Relaxed structures: CoVS2Br2

Biaxial strain was applied to a sheet of CoVS2Br2 in its plane. Positive strain is tensile. Only the atoms relaxed in the strained cells.

A sheet of CoVS2Br2, +0.75% biaxial strain in its plane, spin-polarized, relaxed in LDA (GPAW):
6
Lattice="3.3677 0 0 0 4.4543 0 0 0 18.5994" pbc="T T F"
Br 0 0 6.517
Co 1.684 0 8.176
S 1.684 2.227 8.66
S 0 0 9.585
V 0 2.227 10.317
Br 1.684 2.227 12.135

A sheet of CoVS2Br2, +1.5% biaxial strain in its plane, spin-polarized, relaxed in LDA (GPAW):
6
Lattice="3.3928 0 0 0 4.4874 0 0 0 18.5994" pbc="T T F"
Br 0 0 6.549
Co 1.696 0 8.198
S 1.696 2.244 8.65
S 0 0 9.604
V 0 2.244 10.289
Br 1.696 2.244 12.1

A sheet of CoVS2Br2, +2.25% biaxial strain in its plane, spin-polarized, relaxed in LDA (GPAW):
6
Lattice="3.4179 0 0 0 4.5206 0 0 0 18.5994" pbc="T T F"
Br 0 0 6.574
Co 1.709 0 8.213
S 1.709 2.26 8.645
S 0 0 9.614
V 0 2.26 10.27
Br 1.709 2.26 12.075
